Relaxed structures: NbO2I

The amount of Br in a sheet of NbO2I was varied, by putting it in place of one I atom in cells of 32 and 16 atoms. In each cell the atoms and the in-plane lattice relaxed.

A sheet of NbO2I, relaxed in HSE06 (VASP):
8
Lattice="3.7475 0 0 0 3.9337 0 0 0 20.3554" pbc="T T F"
I 2.811 3.921 6.529
O 0.937 1.964 8.67
Nb 0.937 0.2 8.796
O 2.811 3.917 9.507
O 0.937 0.017 10.848
Nb 2.811 3.734 11.56
O 2.811 1.97 11.685
I 0.937 0.013 13.826

A sheet of NbO2I, relaxed in PBEsol (VASP):
8
Lattice="3.7482 0 0 0 3.886 0 0 0 20.3554" pbc="T T F"
I 2.811 3.874 6.524
O 0.937 1.957 8.636
Nb 0.937 0.149 8.787
O 2.811 3.856 9.507
O 0.937 0.03 10.848
Nb 2.811 3.737 11.569
O 2.811 1.929 11.72
I 0.937 0.012 13.831

A sheet of NbO2I, relaxed in r2SCAN (VASP):
8
Lattice="3.7691 0 0 0 3.9356 0 0 0 20.3554" pbc="T T F"
I 2.827 3.928 6.506
O 0.942 1.976 8.665
Nb 0.942 0.19 8.789
O 2.827 3.917 9.504
O 0.942 0.019 10.851
Nb 2.827 3.746 11.567
O 2.827 1.96 11.691
I 0.942 0.008 13.849

Br substituting for I in a sheet of NbO2I, 12.5% Br, relaxed in HSE06 (VASP):
32
Lattice="0 -7.8596 0 7.4734 3.9298 0 0 0 20.3554" pbc="T T F"
I 2.801 -3.945 6.539
I 6.534 -3.947 6.521
I 2.808 -0.017 6.521
I 6.541 -0.016 6.539
O 0.934 -5.897 8.66
O 0.934 -1.971 8.674
O 4.671 -1.97 8.674
O 4.67 1.96 8.674
Nb 0.934 -3.734 8.813
Nb 4.669 -3.734 8.803
Nb 0.934 0.198 8.776
Nb 4.673 0.196 8.803
O 2.804 -3.951 9.525
O 6.538 -3.953 9.504
O 2.804 -0.023 9.504
O 6.538 -0.021 9.525
O 0.934 0.031 10.818
O 0.934 -3.916 10.868
O 4.68 -3.912 10.861
O 4.662 0.017 10.861
Nb 2.81 -4.126 11.58
Nb 6.559 -4.124 11.562
Nb 2.783 -0.194 11.562
Nb 6.532 -0.196 11.58
O 2.801 -5.889 11.704
O 2.792 -1.956 11.693
O 6.54 -1.959 11.704
O 6.55 1.974 11.693
Br 0.934 0.001 13.602
I 4.713 -3.912 13.844
I 4.629 0.018 13.844
I 0.934 -3.912 13.852

Br substituting for I in a sheet of NbO2I, 12.5% Br, relaxed in PBEsol (VASP):
32
Lattice="0 -7.7621 0 7.4746 3.8811 0 0 0 20.3554" pbc="T T F"
I 2.802 -3.896 6.532
I 6.534 -3.898 6.516
I 2.809 -0.017 6.516
I 6.542 -0.015 6.532
O 0.934 -5.808 8.623
O 0.934 -1.931 8.637
O 4.672 -1.929 8.637
O 4.671 1.952 8.637
Nb 0.934 -3.738 8.804
Nb 4.67 -3.737 8.793
Nb 0.934 0.145 8.766
Nb 4.673 0.144 8.793
O 2.805 -3.913 9.526
O 6.54 -3.915 9.506
O 2.804 -0.034 9.506
O 6.539 -0.032 9.526
O 0.934 0.045 10.817
O 0.934 -3.859 10.866
O 4.681 -3.852 10.86
O 4.663 0.029 10.86
Nb 2.811 -4.025 11.59
Nb 6.561 -4.023 11.573
Nb 2.783 -0.142 11.573
Nb 6.532 -0.144 11.59
O 2.799 -5.832 11.741
O 6.544 -1.951 11.741
O 2.79 -1.948 11.731
O 6.553 1.933 11.731
Br 0.934 0.004 13.61
I 4.708 -3.866 13.848
I 4.635 0.015 13.848
I 0.934 -3.857 13.855

Br substituting for I in a sheet of NbO2I, 12.5% Br, relaxed in r2SCAN (VASP):
32
Lattice="0 -7.8592 0 7.5123 3.9296 0 0 0 20.3554" pbc="T T F"
I 2.816 -3.938 6.515
I 6.568 -3.94 6.496
I 2.822 -0.01 6.496
I 6.575 -0.009 6.515
O 0.939 -5.884 8.653
O 0.939 -1.958 8.668
O 4.696 -1.957 8.668
O 4.695 1.972 8.668
Nb 0.939 -3.745 8.807
Nb 4.693 -3.745 8.795
Nb 0.939 0.186 8.766
Nb 4.697 0.185 8.795
O 2.818 -3.95 9.523
O 6.572 -3.952 9.501
O 2.819 -0.022 9.501
O 6.572 -0.02 9.523
O 0.939 0.031 10.819
O 0.939 -3.918 10.871
O 4.704 -3.912 10.864
O 4.686 0.017 10.864
Nb 2.825 -4.114 11.59
Nb 6.594 -4.112 11.57
Nb 2.797 -0.183 11.57
Nb 6.565 -0.185 11.59
O 2.815 -5.901 11.711
O 2.805 -1.969 11.7
O 6.575 -1.971 11.711
O 6.586 1.96 11.7
Br 0.939 -0.003 13.62
I 0.939 -3.917 13.878
I 4.743 -3.92 13.869
I 4.647 0.01 13.869

Br substituting for I in a sheet of NbO2I, 25% Br, relaxed in HSE06 (VASP):
16
Lattice="-3.726 3.9226 0 -3.726 -3.9226 0 0 0 20.3554" pbc="T T F"
I -4.655 -0.018 6.531
I -0.934 -0.018 6.531
O -2.794 -1.965 8.664
O -2.794 1.956 8.675
Nb -6.52 0.193 8.792
Nb -2.794 0.191 8.81
O -4.655 -0.026 9.523
O -0.934 -0.026 9.523
O -6.52 0.032 10.837
O -2.794 0.011 10.872
Nb -4.67 -0.189 11.584
Nb -0.919 -0.189 11.584
O -4.665 -1.952 11.714
O -4.649 1.971 11.714
Br -6.52 0.008 13.621
I -2.794 0.019 13.868

Br substituting for I in a sheet of NbO2I, 25% Br, relaxed in PBEsol (VASP):
16
Lattice="-3.7262 3.8805 0 -3.7262 -3.8805 0 0 0 20.3554" pbc="T T F"
I -4.655 -0.018 6.526
I -0.934 -0.018 6.526
O -2.795 -1.929 8.626
O -2.795 1.95 8.642
Nb -6.521 0.146 8.783
Nb -2.795 0.143 8.802
O -4.656 -0.038 9.524
O -0.933 -0.038 9.524
O -6.521 0.055 10.837
O -2.795 0.013 10.87
Nb -4.671 -0.143 11.593
Nb -0.918 -0.143 11.593
O -4.672 -1.947 11.751
O -4.643 1.934 11.751
Br -6.521 0.011 13.626
I -2.795 0.02 13.868

Br substituting for I in a sheet of NbO2I, 25% Br, relaxed in r2SCAN (VASP):
16
Lattice="-3.7443 3.9258 0 -3.7443 -3.9258 0 0 0 20.3554" pbc="T T F"
I -4.678 -0.011 6.507
I -0.938 -0.011 6.507
O -2.808 -1.955 8.658
O -2.808 1.97 8.671
Nb -6.552 0.183 8.784
Nb -2.808 0.182 8.803
O -4.678 -0.026 9.52
O -0.938 -0.026 9.52
O -6.552 0.036 10.84
O -2.808 0.007 10.876
Nb -4.693 -0.18 11.593
Nb -0.923 -0.18 11.593
O -4.691 -1.966 11.72
O -4.669 1.96 11.72
Br -6.552 0.004 13.64
I -2.808 0.012 13.892
